Relaxed structures from a DFT study of interstitial Mg in C (Fd-3m)

They can include metastable forms and reference structures, such as a clean host or a free molecule. Learned potentials proposed many of the starting structures, and made any amorphous part.

A periodic cell (C280Mg, charge -2), relaxed in r2SCAN:
281
Lattice="0 -7.1195 10.6792 -7.1195 -10.6792 0 10.6792 0 -7.1195" pbc="T T T"
C 9.369 -1.352 -6.663
C 4.906 -7.559 -5.774
C 6.679 -5.78 -5.786
C 8.459 -4.003 -5.79
C 8.472 -0.468 -5.754
C 3.172 -9.326 -5.718
C 2.244 -10.234 -4.868
C 4.036 -8.449 -4.856
C 5.791 -6.67 -4.895
C 7.569 -4.892 -4.899
C 5.792 -3.105 -4.906
C 9.349 -3.124 -4.888
C 7.578 -1.347 -4.882
C 3.121 -11.128 -3.989
C 1.341 -9.34 -3.999
C 4.91 -9.342 -3.987
C 3.119 -7.556 -3.997
C 6.678 -7.568 -4.009
C 4.895 -5.781 -4.009
C 6.675 -4.003 -4.011
C 4.899 -2.22 -4.014
C 8.456 -2.236 -3.994
C 6.681 -0.442 -4.008
C 2.225 -12.021 -3.106
C 0.448 -10.228 -3.117
C 4.009 -10.238 -3.104
C 2.227 -8.452 -3.112
C 5.79 -8.465 -3.117
C 0.448 -6.67 -3.115
C 4 -6.674 -3.12
C 7.567 -6.683 -3.127
C 2.228 -4.893 -3.117
C 5.784 -4.895 -3.123
C 4.008 -3.111 -3.122
C 7.564 -3.123 -3.111
C 5.786 -1.329 -3.123
C 3.107 -12.915 -2.215
C -2.224 -11.119 -2.23
C 1.33 -11.121 -2.229
C 4.889 -11.135 -2.219
C -0.445 -9.34 -2.228
C 3.112 -9.345 -2.224
C 1.336 -7.56 -2.226
C 4.882 -7.566 -2.241
C -0.441 -5.784 -2.226
C 3.111 -5.779 -2.235
C 6.665 -5.796 -2.237
C 1.345 -4.008 -2.23
C 4.891 -4.002 -2.236
C 8.445 -4.021 -2.217
C 3.119 -2.225 -2.229
C 6.669 -2.221 -2.234
C 5.758 -6.686 -1.367
C 3.992 -4.893 -1.35
C 2.211 -13.804 -1.326
C 0.439 -12.005 -1.346
C 3.997 -12.023 -1.329
C -1.336 -10.227 -1.34
C 2.221 -10.235 -1.337
C 5.781 -10.25 -1.342
C 0.446 -8.451 -1.339
C 3.998 -8.458 -1.341
C -3.111 -8.449 -1.333
C -1.331 -6.671 -1.336
C 2.225 -6.672 -1.34
C 0.45 -4.895 -1.338
C 7.549 -4.92 -1.336
C 2.23 -3.12 -1.337
C 5.777 -3.107 -1.348
C 4.004 -1.329 -1.34
C 6.625 -7.638 -0.554
C 1.318 -12.889 -0.459
C -0.451 -11.116 -0.452
C 4.881 -9.357 -0.451
C 3.113 -7.562 -0.45
C 8.45 -5.87 -0.508
C 4.869 -5.777 -0.473
C 3.107 -4 -0.453
C 6.65 -3.998 -0.46
C 4.883 -2.214 -0.451
C 3.095 -14.703 -0.425
C 4.883 -12.914 -0.438
C -4.001 -11.12 -0.442
C 3.105 -11.129 -0.444
C -2.223 -9.339 -0.447
C 1.333 -9.343 -0.449
C -3.997 -7.558 -0.439
C -0.442 -7.561 -0.449
C -2.22 -5.782 -0.445
C 1.336 -5.783 -0.45
C -0.44 -4.007 -0.448
C 1.35 -2.237 -0.444
C 7.647 -6.984 0.156
C 0.42 -13.757 0.419
C -1.348 -11.998 0.439
C 2.214 -12.015 0.444
C 5.778 -12.023 0.445
C -3.113 -10.227 0.444
C 0.443 -10.231 0.439
C 3.996 -10.242 0.44
C -1.331 -8.45 0.441
C 2.226 -8.453 0.438
C 5.768 -8.467 0.42
C -3.107 -6.67 0.445
C 0.449 -6.674 0.442
C 4 -6.665 0.433
C -1.329 -4.894 0.443
C 2.222 -4.893 0.442
C 5.689 -4.838 0.407
C 0.45 -3.121 0.448
C 3.966 -3.083 0.44
C 3.994 -13.803 0.459
C -6.605 -10.248 0.513
C -4.878 -8.449 0.458
C 9.326 -4.912 0.462
C 2.227 -1.33 0.454
C 8.351 -7.835 1.06
C 1.249 -14.621 1.338
C -4.024 -12.889 1.332
C -0.472 -12.873 1.331
C 3.098 -12.912 1.343
C -2.234 -11.114 1.331
C 1.33 -11.119 1.332
C 4.883 -11.135 1.333
C 6.652 -9.376 1.317
C -3.995 -9.341 1.343
C -0.444 -9.343 1.329
C 3.116 -9.339 1.33
C -2.219 -7.563 1.333
C 1.338 -7.565 1.33
C 4.901 -7.541 1.32
C -0.442 -5.786 1.333
C 3.109 -5.778 1.33
C 1.333 -4.007 1.335
C 4.828 -3.946 1.318
C -0.439 -2.238 1.347
C -5.748 -11.122 1.374
C 10.298 -5.789 1.421
C 6.406 -5.512 1.436
Mg 8.163 -6.078 1.626
C 0.139 -15.286 2.143
C 4.041 -15.548 2.249
C 2.199 -13.793 2.24
C -1.401 -13.725 2.238
C -6.668 -12.017 2.24
C -3.138 -11.998 2.223
C 0.437 -12.003 2.222
C 3.996 -12.018 2.225
C -4.878 -10.233 2.248
C -1.335 -10.233 2.217
C 2.228 -10.231 2.22
C 5.773 -10.248 2.211
C -3.107 -8.454 2.223
C 0.45 -8.455 2.217
C 7.562 -8.489 2.151
C 4.014 -8.441 2.214
C -1.329 -6.677 2.221
C 2.227 -6.672 2.219
C 5.752 -6.602 2.227
C 0.447 -4.899 2.225
C 3.979 -4.875 2.225
C 2.213 -3.111 2.228
C 9.633 -6.592 2.531
C 3.121 -14.669 3.139
C -5.791 -12.909 3.125
C -2.265 -12.867 3.112
C 1.324 -12.891 3.124
C 4.899 -12.896 3.119
C -4.005 -11.123 3.115
C -0.449 -11.121 3.11
C 3.117 -11.118 3.113
C 6.678 -11.121 3.107
C -2.222 -9.353 3.104
C 1.339 -9.343 3.109
C 4.906 -9.332 3.1
C 8.469 -9.338 3.091
C -0.439 -7.571 3.107
C 3.118 -7.558 3.111
C 6.716 -7.524 3.073
C -2.222 -5.789 3.11
C 1.338 -5.789 3.112
C 4.864 -5.767 3.137
C -0.446 -4.014 3.119
C 3.098 -3.998 3.119
C -0.519 -14.575 3.163
C 1.608 -16.566 3.384
C -1.347 -15.55 4.021
C -3.13 -13.787 4.007
C 0.434 -13.762 4.031
C 4.012 -13.781 4.012
C -4.899 -12.019 4.009
C -1.345 -12.012 3.999
C 2.225 -12.006 4.005
C 5.791 -12.006 4.003
C -3.114 -10.257 3.988
C 0.449 -10.235 3.998
C 4.015 -10.224 3.997
C 7.575 -10.226 3.991
C -1.33 -8.467 3.988
C 2.233 -8.453 3.998
C 5.811 -8.429 3.978
C 0.456 -6.68 3.995
C 3.991 -6.662 4.016
C 7.638 -6.677 4.038
C -1.334 -4.905 4.006
C 2.216 -4.895 4.011
C 0.438 -3.123 4.013
C 2.282 -15.536 4.101
C -0.422 -16.449 4.888
C -2.237 -14.678 4.907
C 1.342 -14.656 4.92
C -4.015 -12.91 4.899
C -0.447 -12.888 4.906
C 3.118 -12.893 4.898
C -2.223 -11.143 4.878
C 1.338 -11.12 4.894
C 4.9 -11.115 4.89
C -4.003 -9.384 4.857
C -0.439 -9.355 4.883
C 3.123 -9.34 4.889
C 6.689 -9.333 4.882
C -2.222 -7.591 4.864
C 1.343 -7.569 4.89
C 4.907 -7.551 4.883
C -0.431 -5.8 4.879
C 3.104 -5.783 4.906
C 1.324 -4.012 4.905
C -3.129 -8.521 5.715
C -1.31 -6.699 5.748
C -3.122 -15.57 5.793
C 0.454 -15.562 5.789
C -4.904 -13.801 5.792
C -1.338 -13.789 5.79
C 2.226 -13.779 5.797
C -3.118 -12.026 5.78
C 0.446 -12.009 5.789
C 4.009 -12.007 5.781
C -1.33 -10.274 5.753
C 2.232 -10.232 5.78
C 0.458 -8.462 5.777
C 4.016 -8.447 5.774
C 2.221 -6.675 5.792
C 5.798 -6.665 5.775
C 0.436 -4.909 5.795
C -2.208 -9.412 6.616
C -2.22 -16.459 6.672
C -4.009 -14.685 6.684
C -0.442 -14.679 6.676
C -2.225 -12.906 6.676
C 1.34 -12.895 6.678
C -4.009 -11.141 6.667
C -0.437 -11.132 6.669
C 3.119 -11.12 6.67
C 1.346 -9.348 6.671
C -0.431 -7.589 6.668
C 3.121 -7.563 6.672
C 1.327 -5.793 6.691
C -3.115 -10.261 7.544
C -1.297 -8.552 7.506
C -3.111 -17.35 7.561
C -4.896 -15.573 7.574
C -1.333 -15.568 7.563
C -3.115 -13.792 7.568
C -1.332 -12.017 7.562
C 0.46 -10.247 7.563
C 2.233 -8.455 7.564
C 0.446 -6.69 7.59
C -2.22 -11.13 8.448
C -0.417 -9.37 8.447
C -4 -16.461 8.458
C -5.77 -14.67 8.47
C -2.223 -14.681 8.455
C -4.002 -12.901 8.458
C 1.347 -7.574 8.465
C -4.885 -13.783 9.35
C -3.109 -12.012 9.341
C -1.323 -10.239 9.335
C -4.884 -17.352 9.352
C 0.477 -8.481 9.355
C -5.754 -16.461 10.261
C -0.337 -7.613 10.308

A periodic cell (C280Mg, charge -2), relaxed in r2SCAN:
281
Lattice="0 -7.1195 10.6792 -7.1195 -10.6792 0 10.6792 0 -7.1195" pbc="T T T"
C 3.994 -10.223 -6.671
C 9.344 -1.344 -6.67
C 3.101 -9.327 -5.783
C 4.892 -7.556 -5.784
C 6.674 -5.783 -5.783
C 8.453 -4.005 -5.782
C 8.455 -0.47 -5.791
C 2.194 -10.209 -4.908
C 3.999 -8.441 -4.893
C 5.785 -6.67 -4.893
C 7.565 -4.895 -4.892
C 5.785 -3.123 -4.892
C 9.344 -3.116 -4.892
C 7.561 -1.357 -4.892
C 3.095 -11.104 -4.013
C 1.3 -9.288 -4.028
C 4.887 -9.333 -4.008
C 6.674 -7.561 -4.005
C 3.123 -7.54 -4
C 4.901 -5.777 -4
C 6.676 -4.008 -4.001
C 4.883 -2.247 -3.996
C 8.452 -2.232 -4.005
C 6.647 -0.498 -3.994
C 2.219 -12.007 -3.123
C 0.418 -10.216 -3.14
C 3.989 -10.22 -3.122
C 2.222 -8.431 -3.111
C 5.782 -8.45 -3.117
C 4.012 -6.665 -3.108
C 7.565 -6.673 -3.114
C 2.239 -4.868 -3.099
C 5.789 -4.895 -3.109
C 4.005 -3.119 -3.105
C 7.567 -3.121 -3.111
C 5.78 -1.368 -3.094
C 0.51 -6.587 -2.998
C 3.115 -12.9 -2.234
C -2.227 -11.15 -2.2
C 1.326 -11.112 -2.245
C 4.878 -11.11 -2.24
C -0.437 -9.34 -2.203
C 3.107 -9.331 -2.233
C 4.897 -7.56 -2.225
C 1.364 -7.537 -2.183
C 3.123 -5.775 -2.214
C 6.678 -5.785 -2.223
C -0.433 -5.734 -2.174
C 1.336 -3.986 -2.212
C 4.896 -4.008 -2.217
C 8.458 -4.007 -2.226
C 3.113 -2.224 -2.217
C 6.672 -2.239 -2.216
C 2.231 -13.792 -1.344
C 0.444 -12.008 -1.346
C 4.005 -12.013 -1.346
C -1.332 -10.233 -1.33
C 2.219 -10.228 -1.346
C 5.778 -10.237 -1.349
C -3.114 -8.451 -1.332
C 4.003 -8.455 -1.342
C 7.563 -8.452 -1.338
C 0.457 -8.447 -1.319
C -1.33 -6.661 -1.319
C 2.243 -6.668 -1.313
C 5.787 -6.676 -1.335
C 0.441 -4.864 -1.308
C 4.01 -4.894 -1.328
C 7.57 -4.896 -1.334
C 2.223 -3.105 -1.328
C 5.788 -3.123 -1.326
C 4.004 -1.344 -1.32
C 3.129 -14.684 -0.458
C 1.34 -12.9 -0.458
C 4.906 -12.91 -0.458
C -0.444 -11.114 -0.455
C 3.113 -11.126 -0.457
C 4.894 -9.356 -0.464
C -4.01 -11.12 -0.442
C -2.227 -9.337 -0.448
C 1.339 -9.339 -0.444
C -4.007 -7.561 -0.444
C -0.444 -7.558 -0.438
C 3.123 -7.565 -0.443
C 6.674 -7.567 -0.449
C -2.226 -5.779 -0.438
C 1.328 -5.774 -0.443
C 4.897 -5.789 -0.444
C 8.459 -5.784 -0.446
C -0.45 -3.986 -0.433
C 3.112 -4.003 -0.444
C 6.68 -4.008 -0.444
C 1.329 -2.215 -0.442
C 4.895 -2.228 -0.44
C 0.456 -13.788 0.43
C 4.014 -13.793 0.435
C -1.33 -11.992 0.424
C 2.227 -12.012 0.436
C 5.788 -12.019 0.435
C -3.117 -10.219 0.436
C 0.447 -10.228 0.44
C 4.003 -10.241 0.432
C -1.337 -8.45 0.445
C 2.228 -8.456 0.445
C 5.779 -8.479 0.419
C -4.899 -8.447 0.446
C -3.116 -6.671 0.448
C 0.442 -6.672 0.447
C 4.005 -6.691 0.433
C 7.562 -6.672 0.448
C 2.204 -4.896 0.429
C 5.791 -4.902 0.445
C 9.362 -4.888 0.429
C 0.435 -3.106 0.446
C 4.006 -3.117 0.448
C 2.219 -1.327 0.444
C -1.337 -4.889 0.451
C 1.364 -14.687 1.309
C -4.01 -12.897 1.325
C -0.438 -12.866 1.297
C 3.123 -12.902 1.325
C -5.793 -11.114 1.335
C -2.23 -11.1 1.312
C 1.337 -11.115 1.326
C 4.896 -11.132 1.322
C 3.113 -9.352 1.328
C 6.671 -9.363 1.315
C -4.01 -9.335 1.332
C -0.449 -9.341 1.332
C -2.227 -7.561 1.335
C 1.326 -7.568 1.332
C 4.901 -7.605 1.299
C 8.446 -7.564 1.338
C -0.447 -5.782 1.338
C 3.077 -5.796 1.296
C 6.671 -5.787 1.342
C 10.231 -5.78 1.337
C 1.317 -3.999 1.318
C 4.902 -4.017 1.32
C -0.447 -2.223 1.335
C 4.001 -15.568 2.227
C 2.236 -13.781 2.217
C -1.277 -13.74 2.179
C -6.688 -12.001 2.222
C -3.112 -11.98 2.193
C 0.454 -11.991 2.214
C 4.008 -12.013 2.217
C -4.902 -10.222 2.222
C -1.339 -10.227 2.218
C 2.224 -10.234 2.218
C 5.781 -10.248 2.212
C 0.438 -8.458 2.221
C 3.997 -8.476 2.213
C 7.554 -8.483 2.205
C -3.118 -8.449 2.224
C -1.336 -6.673 2.225
C 2.207 -6.69 2.218
C 5.765 -6.727 2.192
C 9.329 -6.666 2.239
C 3.956 -4.97 2.164
C 0.443 -4.893 2.223
C 7.586 -4.869 2.215
C 2.197 -3.114 2.194
C -0.258 -14.535 2.999
C 4.756 -6.001 2.973
C 1.303 -16.453 3.139
C 3.111 -14.674 3.116
C -5.796 -12.893 3.106
C -2.251 -12.857 3.083
C 4.896 -12.902 3.112
C 1.371 -12.85 3.114
C -4.012 -11.109 3.106
C -0.452 -11.119 3.112
C 3.124 -11.115 3.11
C 6.673 -11.129 3.112
C 1.317 -9.357 3.112
C 4.888 -9.367 3.104
C -2.228 -9.339 3.112
C 8.45 -9.348 3.114
C -0.447 -7.564 3.114
C 3.071 -7.611 3.114
C 6.666 -7.622 3.078
C -2.224 -5.785 3.116
C 1.337 -5.785 3.113
C -0.443 -4.005 3.114
C 3.075 -3.973 3.083
Mg -1.924 -15.037 3.657
C -3.239 -13.659 3.889
C 2.212 -15.55 4.024
C 4.008 -13.782 4.006
C 0.499 -13.721 3.982
C -4.918 -11.989 4.003
C -1.345 -12.007 4.006
C 2.248 -11.982 4.001
C 5.786 -12.014 4.004
C -3.119 -10.228 4.001
C 0.434 -10.237 4.003
C 4.002 -10.242 4
C 7.562 -10.241 4.005
C -1.337 -8.452 4.003
C 2.195 -8.484 3.999
C 5.765 -8.499 3.993
C 7.542 -6.76 3.992
C 0.446 -6.675 4.003
C 3.961 -6.746 3.976
C -1.331 -4.895 4.004
C 2.236 -4.888 4
C 0.447 -3.111 3.999
C 6.484 -6.2 4.791
C 1.396 -14.571 4.911
C -4.013 -12.889 4.867
C -0.441 -12.878 4.912
C 3.142 -12.866 4.9
C -2.228 -11.118 4.894
C 1.333 -11.117 4.9
C 4.9 -11.121 4.896
C 3.083 -9.376 4.897
C 6.669 -9.362 4.893
C -4.007 -9.341 4.889
C -0.449 -9.341 4.895
C 4.812 -7.673 4.897
C -2.224 -7.563 4.893
C 1.331 -7.569 4.894
C -0.44 -5.785 4.893
C 3.141 -5.792 4.887
C 1.347 -4.005 4.888
C -0.68 -15.627 5.147
C -1.839 -14.931 5.465
C -4.874 -13.8 5.771
C 2.271 -13.73 5.793
C -3.114 -12.011 5.78
C 0.45 -11.993 5.795
C 4.021 -11.997 5.789
C -1.339 -10.227 5.786
C 2.211 -10.242 5.789
C 0.441 -8.452 5.787
C 3.954 -8.516 5.785
C 5.682 -6.861 5.786
C -1.333 -6.673 5.783
C 2.232 -6.676 5.783
C 0.457 -4.893 5.777
C -3.058 -15.631 5.878
C 0.504 -15.291 5.867
C -1.267 -13.712 5.959
C -2.229 -16.561 6.742
C -3.98 -14.693 6.681
C -2.222 -12.863 6.716
C 1.362 -12.858 6.704
C -4.005 -11.127 6.662
C -0.446 -11.106 6.685
C 3.119 -11.115 6.684
C -2.228 -9.34 6.673
C 1.328 -9.342 6.68
C -0.447 -7.561 6.676
C 3.103 -7.586 6.682
C 1.341 -5.784 6.673
C -0.337 -14.525 6.859
C -3.119 -17.401 7.606
C -4.888 -15.575 7.567
C -1.294 -15.571 7.62
C -3.106 -13.788 7.576
C -1.336 -11.98 7.595
C -3.119 -10.239 7.556
C 0.441 -10.221 7.573
C 2.215 -8.457 7.571
C -1.339 -8.448 7.567
C 0.444 -6.671 7.567
C -4.007 -16.473 8.465
C -5.782 -14.684 8.453
C -2.216 -14.681 8.469
C -4.002 -12.905 8.456
C -2.227 -11.108 8.465
C -0.451 -9.334 8.461
C 1.329 -7.561 8.459
C -4.894 -13.792 9.344
C -3.115 -12.012 9.347
C 0.438 -8.445 9.349
C -4.901 -17.35 9.351
C -1.341 -10.224 9.353
C -5.792 -16.458 10.238
C -0.454 -7.558 10.24

A periodic cell (C280Mg, charge -1, net moment 1 μB), relaxed in r2SCAN:
281
Lattice="0 -7.1195 10.6792 -7.1195 -10.6792 0 10.6792 0 -7.1195" pbc="T T T"
C 4 -10.224 -6.678
C 9.334 -1.333 -6.677
C 3.103 -9.336 -5.789
C 4.897 -7.561 -5.784
C 6.677 -5.784 -5.786
C 8.454 -4.005 -5.786
C 8.442 -0.457 -5.769
C 2.218 -10.233 -4.896
C 3.998 -8.453 -4.901
C 5.784 -6.678 -4.901
C 7.566 -4.898 -4.896
C 5.786 -3.119 -4.889
C 9.343 -3.117 -4.896
C 7.562 -1.346 -4.883
C 3.11 -11.122 -4.012
C 1.328 -9.342 -4.004
C 4.887 -9.347 -4.018
C 3.108 -7.564 -4.009
C 6.673 -7.576 -4.021
C 4.886 -5.788 -4.015
C 6.673 -4.013 -4.003
C 4.895 -2.23 -3.996
C 8.453 -2.234 -3.999
C 6.67 -0.452 -3.995
C 2.226 -12.012 -3.122
C 0.443 -10.233 -3.116
C 4.001 -10.234 -3.124
C 2.22 -8.454 -3.118
C 5.779 -8.467 -3.133
C 0.444 -6.673 -3.11
C 3.996 -6.681 -3.123
C 7.562 -6.697 -3.142
C 2.229 -4.897 -3.109
C 5.77 -4.909 -3.13
C 4.009 -3.12 -3.105
C 7.57 -3.132 -3.105
C 5.787 -1.345 -3.105
C 6.646 -5.803 -2.261
C 3.118 -12.897 -2.239
C -2.223 -11.131 -2.219
C 1.334 -11.119 -2.234
C 4.891 -11.126 -2.237
C -0.446 -9.345 -2.223
C 3.108 -9.346 -2.233
C 1.332 -7.565 -2.225
C 4.879 -7.574 -2.241
C -0.445 -5.783 -2.222
C 3.116 -5.79 -2.223
C 1.34 -4.008 -2.224
C 4.902 -4.017 -2.218
C 8.463 -4.031 -2.219
C 3.117 -2.226 -2.221
C 6.683 -2.238 -2.216
C 2.244 -13.786 -1.352
C 5.78 -10.246 -1.351
C 5.761 -6.7 -1.356
C 7.55 -4.966 -1.372
C 0.455 -12.007 -1.347
C 4.011 -12.006 -1.343
C -1.333 -10.238 -1.333
C 2.224 -10.232 -1.341
C -3.111 -8.453 -1.332
C 0.444 -8.456 -1.335
C 3.995 -8.462 -1.344
C -1.333 -6.673 -1.333
C 2.223 -6.677 -1.335
C 0.446 -4.894 -1.335
C 4.009 -4.903 -1.328
C 2.226 -3.116 -1.334
C 5.805 -3.139 -1.317
C 4.01 -1.343 -1.331
C 8.33 -6.048 -0.707
C 3.215 -14.607 -0.491
C 1.349 -12.879 -0.469
C 3.116 -11.119 -0.451
C 4.876 -9.363 -0.452
C 6.608 -7.678 -0.522
C 4.935 -12.863 -0.449
C -4.002 -11.126 -0.447
C -0.44 -11.129 -0.448
C -2.223 -9.347 -0.447
C 1.334 -9.346 -0.448
C -3.996 -7.559 -0.442
C -0.444 -7.565 -0.446
C 3.11 -7.569 -0.448
C -2.221 -5.782 -0.444
C 1.334 -5.786 -0.447
C 4.895 -5.799 -0.433
C -0.446 -4.004 -0.447
C 3.114 -4.007 -0.443
C 6.71 -4.042 -0.414
C 1.332 -2.221 -0.449
C 4.904 -2.237 -0.44
C 7.607 -6.955 0.148
C 0.504 -13.762 0.436
C 4.074 -13.726 0.429
C -1.324 -12.027 0.445
C 2.24 -11.996 0.442
C 5.809 -11.99 0.441
C -3.111 -10.24 0.441
C 0.447 -10.238 0.442
C 3.999 -10.237 0.439
C -1.332 -8.458 0.441
C 2.222 -8.457 0.441
C 5.751 -8.488 0.431
C -3.11 -6.674 0.445
C 0.446 -6.676 0.442
C 3.997 -6.683 0.448
C -1.333 -4.894 0.444
C 2.222 -4.897 0.444
C 0.442 -3.113 0.441
C 3.993 -3.109 0.45
C 2.219 -1.331 0.44
C 2.512 -15.263 0.538
C -4.883 -8.453 0.453
C 5.757 -4.893 0.494
Mg 8.251 -5.568 1.082
C 1.573 -14.431 1.254
C -4.015 -12.901 1.328
C -0.425 -12.912 1.342
C 3.168 -12.841 1.347
C -5.792 -11.121 1.327
C -2.221 -11.137 1.325
C 1.34 -11.121 1.335
C 4.912 -11.104 1.335
C -0.443 -9.35 1.327
C -4 -9.348 1.331
C 3.108 -9.349 1.335
C 6.667 -9.349 1.325
C -2.221 -7.569 1.329
C 1.334 -7.568 1.33
C 4.869 -7.583 1.34
C 8.452 -7.641 1.264
C -0.444 -5.787 1.33
C 3.109 -5.787 1.337
C 10.316 -5.699 1.343
C 1.332 -4.004 1.331
C 4.869 -3.986 1.344
C -0.45 -2.224 1.33
C 6.449 -5.707 1.537
C -1.346 -13.783 2.241
C -6.68 -12.011 2.217
C -3.121 -12.019 2.216
C 0.453 -12.011 2.231
C 4.035 -11.978 2.228
C -4.899 -10.237 2.215
C -1.332 -10.249 2.209
C 2.225 -10.233 2.227
C 5.791 -10.227 2.224
C -3.111 -8.466 2.213
C 0.448 -8.459 2.217
C 3.99 -8.463 2.227
C 7.553 -8.458 2.206
C -1.332 -6.681 2.216
C 2.222 -6.678 2.222
C 9.349 -6.678 2.229
C 0.445 -4.897 2.22
C 3.986 -4.894 2.237
C 2.219 -3.113 2.221
C 4.048 -15.549 2.257
C 2.274 -13.7 2.268
C 5.702 -6.697 2.273
C 7.322 -4.933 2.473
C 3.122 -14.66 3.129
C -5.79 -12.903 3.106
C -2.232 -12.898 3.114
C 1.341 -12.874 3.144
C 4.906 -12.891 3.119
C -4.009 -11.136 3.096
C -0.442 -11.127 3.112
C 3.122 -11.111 3.122
C 6.679 -11.119 3.116
C -2.22 -9.37 3.087
C 1.335 -9.345 3.115
C 4.893 -9.343 3.118
C 8.449 -9.34 3.107
C -0.44 -7.575 3.1
C 3.104 -7.568 3.122
C 6.655 -7.57 3.121
C -2.223 -5.794 3.105
C 1.338 -5.787 3.107
C -0.445 -4.008 3.109
C 3.106 -4.003 3.115
C 1.268 -16.458 3.185
C -0.512 -14.641 3.214
C 4.839 -5.794 3.165
C 2.207 -15.556 4.013
C -3.123 -13.791 4.009
C 0.434 -13.767 4.037
C 4.01 -13.785 4.014
C -4.898 -12.017 3.995
C -1.335 -12.014 4.004
C 2.226 -11.996 4.021
C 5.79 -12.009 4.008
C -3.118 -10.26 3.975
C 0.448 -10.237 4.005
C 4.007 -10.229 4.01
C 7.565 -10.231 4.005
C -1.333 -8.491 3.963
C 2.222 -8.456 4.008
C 5.78 -8.46 4.013
C 0.453 -6.678 3.991
C 3.973 -6.676 4.035
C 7.543 -6.696 4.043
C -1.329 -4.905 3.998
C 2.224 -4.892 4.002
C 0.447 -3.113 3.996
C -1.393 -15.561 4.069
C -2.212 -7.624 4.827
C -0.469 -16.464 4.924
C -2.257 -14.68 4.931
C 1.323 -14.671 4.907
C -4.004 -12.901 4.89
C -0.447 -12.89 4.914
C 3.114 -12.896 4.901
C -2.224 -11.132 4.883
C 1.34 -11.115 4.906
C 4.895 -11.122 4.898
C -4.009 -9.386 4.852
C -0.443 -9.353 4.884
C 3.117 -9.342 4.901
C 6.671 -9.348 4.901
C 1.335 -7.566 4.893
C 4.886 -7.566 4.908
C -0.43 -5.793 4.873
C 3.097 -5.784 4.913
C 1.347 -4.001 4.882
C -3.131 -8.525 5.715
C -1.312 -6.733 5.697
C -3.133 -15.57 5.808
C 0.435 -15.57 5.796
C -4.885 -13.782 5.781
C -1.343 -13.788 5.8
C 2.22 -13.789 5.79
C -3.111 -12.013 5.78
C 0.446 -12.006 5.796
C 4.003 -12.014 5.785
C -1.331 -10.247 5.772
C 2.229 -10.229 5.794
C 0.452 -8.458 5.781
C 4.003 -8.456 5.795
C 2.218 -6.672 5.793
C 5.773 -6.678 5.803
C 0.467 -4.883 5.762
C -2.222 -9.37 6.647
C -2.234 -16.464 6.689
C -4.008 -14.676 6.685
C -0.451 -14.68 6.685
C -2.224 -12.899 6.681
C 1.335 -12.901 6.681
C -3.994 -11.116 6.667
C -0.441 -11.124 6.677
C 3.118 -11.125 6.68
C 1.339 -9.343 6.677
C -0.438 -7.567 6.656
C 3.113 -7.562 6.682
C 1.339 -5.772 6.671
C -1.311 -8.49 7.541
C -3.116 -17.355 7.575
C -4.89 -15.562 7.572
C -1.339 -15.573 7.572
C -3.112 -13.787 7.57
C -1.333 -12.011 7.568
C -3.109 -10.236 7.555
C 0.455 -10.24 7.567
C 2.225 -8.451 7.57
C 0.447 -6.649 7.555
C -0.432 -9.356 8.445
C -4.003 -16.46 8.459
C -5.756 -14.655 8.46
C -2.224 -14.681 8.459
C -3.992 -12.891 8.457
C -2.221 -11.12 8.454
C 1.332 -7.552 8.451
C -4.891 -17.349 9.348
C -4.877 -13.779 9.349
C -3.108 -12.008 9.346
C -1.332 -10.233 9.34
C 0.443 -8.45 9.336
C -0.452 -7.557 10.227
C -5.766 -16.452 10.251
